Relaxed structures: RbW2O6

Biaxial strain was applied to RbW2O6 in the (001) plane. Positive strain is tensile. Indices refer to the conventional cell of the ordered crystal (Fd-3m). The atoms and the rest of the lattice relaxed, so that the only stress is the imposed one.

RbW2O6 (Fd-3m), unstable to distortion according to a learned potential, relaxed in LDA (Quantum ESPRESSO):
{"group": "Fd-3m", "origin": 2, "cell": {"a": 10.238}, "sites": [["O", "48f", 0.0615, 0.375, 0.875], ["Rb", "8a", 0.125, 0.125, 0.125], ["W", "16d", 0, 0, 0.5]]}

RbW2O6 (Fd-3m), -1.6% biaxial strain in the (001) plane, relaxed in LDA (Quantum ESPRESSO):
{"group": "I4_1/amd", "origin": 2, "cell": {"a": 7.124, "c": 10.357}, "sites": [["O", "8e", 0, 0.25, 0.0639], ["O", "16g", 0.1879, 0.0621, 0.875], ["Rb", "4b", 0, 0.25, 0.375], ["W", "8c", 0, 0, 0]]}

RbW2O6 (Fd-3m), -0.8% biaxial strain in the (001) plane, relaxed in LDA (Quantum ESPRESSO):
{"group": "I4_1/amd", "origin": 2, "cell": {"a": 7.182, "c": 10.298}, "sites": [["O", "8e", 0, 0.25, 0.0625], ["O", "16g", 0.1872, 0.0628, 0.875], ["Rb", "4b", 0, 0.25, 0.375], ["W", "8c", 0, 0, 0]]}

RbW2O6 (Fd-3m), +0.8% biaxial strain in the (001) plane, relaxed in LDA (Quantum ESPRESSO):
{"group": "I4_1/amd", "origin": 2, "cell": {"a": 7.298, "c": 10.177}, "sites": [["O", "8e", 0, 0.25, 0.0608], ["O", "16g", 0.1856, 0.0644, 0.875], ["Rb", "4b", 0, 0.25, 0.375], ["W", "8c", 0, 0, 0]]}

RbW2O6 (Fd-3m), +1.6% biaxial strain in the (001) plane, relaxed in LDA (Quantum ESPRESSO):
{"group": "I4_1/amd", "origin": 2, "cell": {"a": 7.356, "c": 10.115}, "sites": [["O", "8e", 0, 0.25, 0.0604], ["O", "16g", 0.1846, 0.0654, 0.875], ["Rb", "4b", 0, 0.25, 0.375], ["W", "8c", 0, 0, 0]]}

RbW2O6 (Fd-3m), +1.6% biaxial strain in the (001) plane, other dimensions held, relaxed in LDA (Quantum ESPRESSO):
{"group": "I4_1/amd", "origin": 2, "cell": {"a": 7.356, "c": 10.238}, "sites": [["O", "8e", 0, 0.25, 0.0594], ["O", "16g", 0.1838, 0.0662, 0.875], ["Rb", "4b", 0, 0.25, 0.375], ["W", "8c", 0, 0, 0]]}
